Relaxed structures: Cd2MnS3

The amount of In in Cd2MnS3 was varied, by putting it in place of one Cd atom (site 2 of 2) in cells of 54, 24 and 12 atoms. In each cell the atoms and the lattice relaxed.

Cd2MnS3 (P3m1), spin-polarized, not the ground state, relaxed in PBEsol+U (VASP):
{"group": "P3m1", "cell": {"a": 4.089, "c": 9.965}, "sites": [["Cd", "1a", 0, 0, 0.0031], ["Cd", "1c", "2/3", "1/3", 0.6618], ["Mn", "1b", "1/3", "2/3", 0.3357], ["S", "1a", 0, 0, 0.75], ["S", "1b", "1/3", "2/3", 0.0913], ["S", "1c", "2/3", "1/3", 0.4081]]}

In substituting for Cd (site 2 of 2) in Cd2MnS3 (P3m1), 5.56% In, spin-polarized, not the ground state, relaxed in PBE (our DFT code):
{"group": "R3m", "cell": {"a": 12.371, "c": 30.171}, "sites": [["Cd", "3a", 0, 0, 0.0035], ["Cd", "3a", 0, 0, 0.3363], ["Cd", "9b", 0.1102, 0.5551, 0.554], ["Cd", "9b", 0.1107, 0.2213, 0.2205], ["Cd", "9b", 0.111, 0.5555, 0.2191], ["Cd", "18c", 0.0031, 0.3351, 0.0034], ["In", "3a", 0, 0, 0.6684], ["Mn", "9b", 0.2213, 0.4425, 0.4436], ["Mn", "9b", 0.2218, 0.1109, 0.1102], ["Mn", "9b", 0.222, 0.111, 0.4434], ["S", "3a", 0, 0, 0.088], ["S", "3a", 0, 0, 0.4211], ["S", "3a", 0, 0, 0.7527], ["S", "9b", 0.1103, 0.2206, 0.6389], ["S", "9b", 0.1109, 0.2217, 0.9722], ["S", "9b", 0.1111, 0.5556, 0.972], ["S", "9b", 0.2212, 0.1106, 0.8566], ["S", "9b", 0.2218, 0.4436, 0.19], ["S", "9b", 0.2222, 0.1111, 0.1901], ["S", "18c", 0.0001, 0.3335, 0.4213]]}

In substituting for Cd (site 2 of 2) in Cd2MnS3 (P3m1), 12.5% In, spin-polarized, not the ground state, relaxed in PBE (our DFT code):
{"group": "P3m1", "cell": {"a": 8.255, "c": 10.113}, "sites": [["Cd", "1c", "2/3", "1/3", 0.0037], ["Cd", "3d", 0.1674, 0.3348, 0.0085], ["Cd", "3d", 0.5011, 0.0022, 0.6559], ["In", "1a", 0, 0, 0.6583], ["Mn", "1b", "1/3", "2/3", 0.3382], ["Mn", "3d", 0.3339, 0.1669, 0.3334], ["S", "1a", 0, 0, 0.3997], ["S", "1b", "1/3", "2/3", 0.1004], ["S", "1c", "2/3", "1/3", 0.7501], ["S", "3d", 0.1682, 0.3363, 0.7526], ["S", "3d", 0.3342, 0.1671, 0.096], ["S", "3d", 0.5003, 0.0005, 0.4035]]}

In substituting for Cd (site 2 of 2) in Cd2MnS3 (P3m1), 25% In, spin-polarized, not the ground state, relaxed in PBE (our DFT code):
12
Lattice="4.1257 0 0 -2.0628 3.5729 0 0 0 20.5344" pbc="T T T"
S 0 2.382 0.895
Mn 0 2.382 3.28
S 2.063 1.191 3.978
In 2.063 1.191 6.693
S 0 0 7.879
Cd 0 0 10.476
S 0 2.382 11.385
Mn 0 2.382 13.792
S 2.063 1.191 14.468
Cd 2.063 1.191 17.036
S 0 0 17.949
Cd 0 0 20.508

In substituting for Cd (site 2 of 2) in Cd2MnS3 (P3m1), 25% In, spin-polarized, not the ground state, relaxed in PBEsol+U (VASP):
12
Lattice="4.1186 0 0 -2.0593 3.5668 0 0 0 20.209" pbc="T T T"
S 0 2.378 0.834
Mn 0 2.378 3.252
S 2.059 1.189 4
In 2.059 1.189 6.653
S 0 0 7.705
Cd 0 0 10.278
S 0 2.378 11.125
Mn 0 2.378 13.569
S 2.059 1.189 14.261
Cd 2.059 1.189 16.798
S 0 0 17.654
Cd 0 0 20.175
